Relaxed structures: CuC3NH4I

Sheets with different numbers of layers were taken from layered CuC3NH4I, stacked as in the bulk. Each sheet stands free in vacuum, and its atoms and in-plane lattice relaxed.

CuC3NH4I (P-1), relaxed in HSE06+D3 (VASP):
{"group": "P-1", "cell": {"a": 4.287, "b": 8.124, "c": 8.163, "alpha": 111.1, "beta": 102.41, "gamma": 94.21}, "sites": [["C", "2i", 0.0855, 0.9961, 0.8527], ["C", "2i", 0.1964, 0.1456, 0.0141], ["C", "2i", 0.407, 0.3039, 0.0243], ["Cu", "2i", 0.2579, 0.3586, 0.4099], ["H", "2i", 0.1571, 0.9922, 0.7321], ["H", "2i", 0.2686, 0.413, 0.0332], ["H", "2i", 0.3907, 0.6478, 0.854], ["H", "2i", 0.4994, 0.2736, 0.9042], ["I", "2i", 0.1901, 0.6818, 0.4086], ["N", "2i", 0.1071, 0.1479, 0.1626]]}

CuC3NH4I (P-1), relaxed in rVV10 (our DFT code):
{"group": "P-1", "cell": {"a": 4.3, "b": 7.968, "c": 8.169, "alpha": 110.97, "beta": 102.32, "gamma": 92.99}, "sites": [["C", "2i", 0.0778, 0.9959, 0.8491], ["C", "2i", 0.205, 0.1431, 0.0118], ["C", "2i", 0.4221, 0.2997, 0.0201], ["Cu", "2i", 0.2922, 0.3543, 0.405], ["H", "2i", 0.1427, 0.9916, 0.7259], ["H", "2i", 0.2902, 0.4164, 0.0325], ["H", "2i", 0.3733, 0.6568, 0.8602], ["H", "2i", 0.4895, 0.7336, 0.1028], ["I", "2i", 0.1646, 0.683, 0.3993], ["N", "2i", 0.1246, 0.1472, 0.1656]]}

CuC3NH4I (P-1), relaxed in r2SCAN+D3(BJ) (our DFT code):
{"group": "P-1", "cell": {"a": 4.22, "b": 8.001, "c": 8.157, "alpha": 111.34, "beta": 102.83, "gamma": 93.38}, "sites": [["C", "2i", 0.0824, 0.9956, 0.8513], ["C", "2i", 0.1997, 0.146, 0.0135], ["C", "2i", 0.413, 0.3053, 0.0237], ["Cu", "2i", 0.2762, 0.3589, 0.4043], ["H", "2i", 0.1514, 0.9917, 0.7299], ["H", "2i", 0.2721, 0.4168, 0.032], ["H", "2i", 0.3825, 0.646, 0.8535], ["H", "2i", 0.4931, 0.7269, 0.0965], ["I", "2i", 0.174, 0.6828, 0.4069], ["N", "2i", 0.1146, 0.1502, 0.165]]}

A sheet of CuC3NH4I (P-1), 1 layer, relaxed in HSE06+D3 (VASP):
20
Lattice="4.2345 0.1265 0 -1.8407 8.8227 0 0 0 18.0793" pbc="T T F"
H -1.145 6.774 6.432
H 0.119 8.021 6.406
C -0.448 7.347 7.048
I 2.051 4.032 7.193
H 1.116 1.228 7.302
H 0.235 6.622 7.496
C 0.609 0.669 8.081
C -1.179 8.104 8.097
Cu -0.104 3.427 8.737
N -0.036 1.386 8.999
N 2.43 7.563 9.08
Cu 2.498 5.523 9.342
C 3.573 0.846 9.982
C 1.785 8.28 9.998
H 2.159 2.327 10.583
H 1.278 7.721 10.777
I 0.342 4.917 10.886
C 2.842 1.602 11.032
H 3.539 2.175 11.648
H 2.275 0.928 11.673

A sheet of CuC3NH4I (P-1), 1 layer, relaxed in rVV10 (our DFT code):
20
Lattice="4.2323 0.0984 0 -1.9002 8.8739 0 0 0 18.0793" pbc="T T F"
H 0.052 8.138 6.347
H -1.121 6.794 6.447
C -0.447 7.44 7.028
I 1.943 4.093 7.162
H 1.043 1.271 7.262
H 0.303 6.773 7.477
C 0.571 0.692 8.056
C -1.206 8.177 8.085
Cu -0.271 3.39 8.768
N -0.107 1.403 8.986
N 2.44 7.57 9.094
Cu 2.603 5.583 9.312
C 3.538 0.795 9.994
C 1.761 8.28 10.023
H 2.029 2.199 10.603
H 1.289 7.702 10.818
I 0.389 4.88 10.917
C 2.78 1.532 11.051
H 3.453 2.178 11.632
H 2.28 0.835 11.733

A sheet of CuC3NH4I (P-1), 1 layer, relaxed in r2SCAN+D3(BJ) (our DFT code):
20
Lattice="4.1715 0.1277 0 -1.8094 8.7778 0 0 0 18.0793" pbc="T T F"
H -1.107 6.736 6.427
H 0.133 8.006 6.381
C -0.414 7.326 7.031
I 1.977 4.03 7.206
H 1.078 1.245 7.287
H 0.284 6.614 7.478
C 0.59 0.68 8.072
C -1.146 8.073 8.086
Cu -0.187 3.37 8.787
N -0.058 1.397 9.002
N 2.42 7.509 9.077
Cu 2.549 5.536 9.292
C 3.508 0.833 9.993
C 1.772 8.226 10.007
H 2.078 2.291 10.601
H 1.285 7.66 10.792
I 0.385 4.875 10.873
C 2.776 1.58 11.048
H 2.229 0.899 11.699
H 3.469 2.17 11.652

A sheet of CuC3NH4I (P-1), 2 layers, relaxed in HSE06+D3 (VASP):
40
Lattice="4.2554 0.08 0 -1.9505 8.8522 0 0 0 24.6945" pbc="T T F"
H -1.199 6.773 6.352
H 0.071 8.011 6.381
C -0.522 7.337 6.998
I 1.968 4.003 7.121
H 1.085 1.183 7.202
H 0.14 6.606 7.466
C 0.574 0.625 7.979
C -1.288 8.093 8.023
Cu -0.202 3.382 8.631
N -0.111 1.341 8.87
N 2.344 7.506 9.008
Cu 2.43 5.469 9.276
C 3.515 0.755 9.848
C 1.66 8.222 9.899
H 2.099 2.252 10.395
H 1.158 7.671 10.686
I 0.24 4.867 10.805
C 2.746 1.509 10.866
H 2.146 0.839 11.481
H 3.432 2.053 11.519
H 1.32 2.46 13.176
H 2.605 3.674 13.214
C 2.005 3.004 13.829
I -1.694 8.418 13.89
H 1.643 5.695 14.009
H 2.652 2.261 14.299
C 1.236 3.758 14.846
C 1.141 5.144 14.795
Cu 0.371 7.896 15.418
N 0.458 5.859 15.686
N 0.608 3.092 15.825
Cu 0.698 1.051 16.063
C -0.078 3.808 16.716
C -0.167 5.193 16.671
H 2.661 6.759 17.228
H -0.589 3.25 17.492
I 2.783 0.51 17.573
C -0.932 5.948 17.697
H 2.73 5.354 18.313
H -0.255 6.513 18.342

A sheet of CuC3NH4I (P-1), 2 layers, relaxed in rVV10 (our DFT code):
40
Lattice="4.261 0.0422 0 -2.033 8.8902 0 0 0 24.6945" pbc="T T F"
H -1.178 6.809 6.428
H -0.006 8.156 6.38
C -0.531 7.455 7.04
H 1.006 1.258 7.209
I 1.829 4.099 7.151
H 0.203 6.789 7.517
C 0.526 0.68 7.999
C -1.337 8.188 8.064
Cu -0.396 3.375 8.698
N -0.209 1.384 8.89
N 2.335 7.525 9.073
Cu 2.537 5.543 9.306
C 3.454 0.72 9.888
C 1.599 8.227 9.962
H 1.961 2.17 10.418
H 1.125 7.657 10.761
C 2.64 1.451 10.901
I 0.258 4.846 10.906
H 2.062 0.755 11.523
H 3.302 2.033 11.558
H 1.416 2.448 13.137
H 2.656 3.726 13.171
C 2.079 3.031 13.794
I -1.834 8.483 13.788
H 1.56 5.714 13.933
H 2.757 2.311 14.276
C 1.086 5.144 14.732
C 1.264 3.761 14.806
Cu 0.148 7.829 15.388
N 0.35 5.846 15.621
N 0.666 3.055 15.804
Cu 0.853 1.064 15.996
C -0.239 5.141 16.63
C -0.069 3.758 16.696
H 2.482 6.582 17.178
I 2.889 0.382 17.544
H -0.549 3.181 17.486
C -1.045 5.874 17.655
H 2.691 5.215 18.315
H -0.398 6.52 18.266

A sheet of CuC3NH4I (P-1), 2 layers, relaxed in r2SCAN+D3(BJ) (our DFT code):
40
Lattice="4.192 0.0732 0 -1.9345 8.7968 0 0 0 24.6945" pbc="T T F"
H -1.144 6.742 6.398
H 0.094 8.013 6.405
C -0.476 7.33 7.032
H 1.053 1.222 7.227
I 1.884 4.022 7.18
H 0.204 6.617 7.504
C 0.561 0.658 8.009
C -1.253 8.074 8.058
Cu -0.288 3.347 8.718
N -0.138 1.37 8.905
N 2.334 7.455 9.051
Cu 2.491 5.486 9.277
C 3.442 0.751 9.889
C 1.634 8.167 9.944
H 2.014 2.235 10.434
H 1.147 7.609 10.735
I 0.281 4.826 10.849
C 2.662 1.492 10.906
H 2.066 0.814 11.515
H 3.339 2.039 11.565
H 1.335 2.438 13.13
H 2.609 3.663 13.18
C 2.013 2.984 13.789
I -1.733 8.374 13.846
H 1.593 5.664 13.96
H 2.66 2.242 14.26
C 1.232 3.726 14.806
C 1.106 5.106 14.75
Cu 0.249 7.787 15.418
N 0.405 5.818 15.644
N 0.62 3.033 15.79
Cu 0.77 1.056 15.976
C -0.199 5.126 16.637
C -0.078 3.746 16.686
H 2.536 6.656 17.191
I 2.79 0.454 17.515
H -0.57 3.181 17.468
C -0.976 5.87 17.662
H 2.646 5.261 18.289
H -0.308 6.458 18.296
